Orthorhombic MgZn2Ge3 from first principles

This crystal was derived from MgZn2Ga3 (Cmmm) by replacing Ga by Ge.

We optimised the atoms and lattice with plane-wave PBEsol in our DFT code, keeping the symmetry. For comparison we relaxed it with the hybrid HSE06 (our DFT code), the machine-learned potential PET-OMat-S and r2SCAN (our DFT code).

Computing times, on virtual CPUs of a shared AMD EPYC server
Method | k-points | One run
PBEsol (our DFT code) | 9×9×9 | 43 s on 1 CPU
r2SCAN (our DFT code) | 9×9×9 | 35 s on 1 CPU
OFR2 (VASP) | 9×9×9 | not given
HSE06 (our DFT code) | 7×7×7 | 41 s on 4 CPUs
PET-OMat-S | n/a | under 1 s on 1 CPU
One run is the wall time to compute the 6-atom cell from scratch, at fixed geometry with those k-points, plus any analysis of its bands, orbitals and charges, which differs between methods.

A machine-learned potential finds that this structure, once disturbed, distorts and gains at least 14 meV per atom. PBEsol: This metal's shear constants change too much with the k-mesh or smearing to give. HSE06 tends to make a metal's bands too wide and its moments too large, so a GGA is often nearer to measurement. The density of states is a broadened average over interpolated bands, and can be 20% or more from the value at the Fermi level itself.

Property | PBEsol | HSE06 | PET-OMat-S | r2SCAN
Formation energy (eV/atom) | 0.083 | 0.157 | 0.102 | 0.202
Volume per atom (Å³) | 17.25 | 17.86 | 18.43 | 17.43
Bulk modulus (GPa) | 69 | n/a | n/a | n/a
Density of states at E_F (states/eV per atom) | 0.37 | 0.30 | n/a | 0.35
Highest phonon at Γ (cm⁻¹) | 222 | 218 | 204 | 218

It has no band gap in PBEsol. It has none in HSE06 either. TM in the program VASP has no result, as its relaxation didn't settle in 14 steps.

At 0 K, PET-OMat-S finds almost no stiffness against one strain. In PBEsol it is unstable against its elements.

The crystal is orthorhombic (Cmmm). Its primitive cell in fractional coordinates:
a, b, c = 6.514, 6.514, 3.889 Å; α, β, γ = 90°, 90°, 141.16°
Mg 0 0 0
Zn 0.6669 0.3331 0
Zn 0.3331 0.6669 0
Ge 0.5 0.5 0.5
Ge 0.8264 0.1736 0.5
Ge 0.1736 0.8264 0.5